Relaxed structures: NaBr

One point defect at a time was put into NaBr: Br vacancy; Cu interstitial. The perfect cell has 32 atoms. Its lattice was held, and the atoms relaxed.

A neutral Br vacancy in NaBr (Fm-3m), 32-atom cell, spin-polarized, relaxed in PBEsol (VASP):
{"group": "Im-3m", "cell": {"a": 11.858}, "sites": [["Br", "6b", 0, 0, 0.5], ["Br", "24h", 0, 0.2496, 0.2496], ["Na", "8c", 0.25, 0.25, 0.25], ["Na", "12d", 0, 0.25, 0.5], ["Na", "12e", 0, 0, 0.2484]]}

A neutral Cu interstitial in NaBr (Fm-3m), 32-atom cell, relaxed in PBEsol (VASP):
{"group": "I-43m", "cell": {"a": 11.858}, "sites": [["Br", "8c", 0.1221, 0.1221, 0.8779], ["Br", "24g", 0.1207, 0.3735, 0.6265], ["Cu", "2a", 0, 0, 0], ["Na", "8c", 0.1397, 0.1397, 0.1397], ["Na", "24g", 0.1229, 0.1229, 0.6253]]}
